Relaxed structures: CdZnW2O8

Biaxial strain was applied to CdZnW2O8 in the (010) plane. Positive strain is tensile. Indices refer to the conventional cell of the ordered crystal (P2). The atoms and the rest of the lattice relaxed, so that the only stress is the imposed one.

CdZnW2O8 (P2), -3% biaxial strain in the (010) plane, relaxed in PBEsol (VASP):
{"group": "P2", "cell": {"a": 4.693, "b": 6.073, "c": 4.854, "beta": 91.02}, "sites": [["Cd", "1d", 0.5, 0.6732, 0.5], ["O", "2e", 0.2082, 0.9121, 0.6874], ["O", "2e", 0.2246, 0.1028, 0.1888], ["O", "2e", 0.2494, 0.6286, 0.1303], ["O", "2e", 0.2528, 0.3631, 0.6647], ["W", "1a", 0, 0.8286, 0], ["W", "1b", 0, 0.1786, 0.5], ["Zn", "1c", 0.5, 0.3064, 0]]}

CdZnW2O8 (P2), -1.5% biaxial strain in the (010) plane, relaxed in PBEsol (VASP):
{"group": "P2", "cell": {"a": 4.765, "b": 5.953, "c": 4.929, "beta": 91.02}, "sites": [["Cd", "1d", 0.5, 0.6758, 0.5], ["O", "2e", 0.2036, 0.9089, 0.6885], ["O", "2e", 0.2216, 0.1052, 0.1899], ["O", "2e", 0.25, 0.6263, 0.1296], ["O", "2e", 0.2525, 0.3645, 0.6624], ["W", "1a", 0, 0.8269, 0], ["W", "1b", 0, 0.1794, 0.5], ["Zn", "1c", 0.5, 0.308, 0]]}

CdZnW2O8 (P2), +1.5% biaxial strain in the (010) plane, relaxed in PBEsol (VASP):
{"group": "P2", "cell": {"a": 4.911, "b": 5.741, "c": 5.079, "beta": 91.02}, "sites": [["Cd", "1d", 0.5, 0.681, 0.5], ["O", "2e", 0.1949, 0.9019, 0.6902], ["O", "2e", 0.2155, 0.1097, 0.1913], ["O", "2e", 0.2511, 0.6232, 0.1262], ["O", "2e", 0.2513, 0.3668, 0.6561], ["W", "1a", 0, 0.8247, 0], ["W", "1b", 0, 0.1798, 0.5], ["Zn", "1c", 0.5, 0.3113, 0]]}

CdZnW2O8 (P2), +3% biaxial strain in the (010) plane, relaxed in PBEsol (VASP):
{"group": "P2", "cell": {"a": 4.983, "b": 5.647, "c": 5.154, "beta": 91.02}, "sites": [["Cd", "1d", 0.5, 0.6836, 0.5], ["O", "2e", 0.1909, 0.8983, 0.6908], ["O", "2e", 0.2124, 0.1116, 0.1918], ["O", "2e", 0.2505, 0.3678, 0.6517], ["O", "2e", 0.2515, 0.622, 0.1232], ["W", "1a", 0, 0.8243, 0], ["W", "1b", 0, 0.1792, 0.5], ["Zn", "1c", 0.5, 0.3137, 0]]}

CdZnW2O8 (P2), +3% biaxial strain in the (010) plane, other dimensions held, relaxed in PBEsol (VASP):
{"group": "P2", "cell": {"a": 4.983, "b": 5.842, "c": 5.154, "beta": 91.02}, "sites": [["Cd", "1d", 0.5, 0.6787, 0.5], ["O", "2e", 0.1915, 0.9017, 0.6909], ["O", "2e", 0.2117, 0.1125, 0.1916], ["O", "2e", 0.2491, 0.6317, 0.1263], ["O", "2e", 0.2497, 0.3616, 0.6525], ["W", "1a", 0, 0.8275, 0], ["W", "1b", 0, 0.177, 0.5], ["Zn", "1c", 0.5, 0.3016, 0]]}
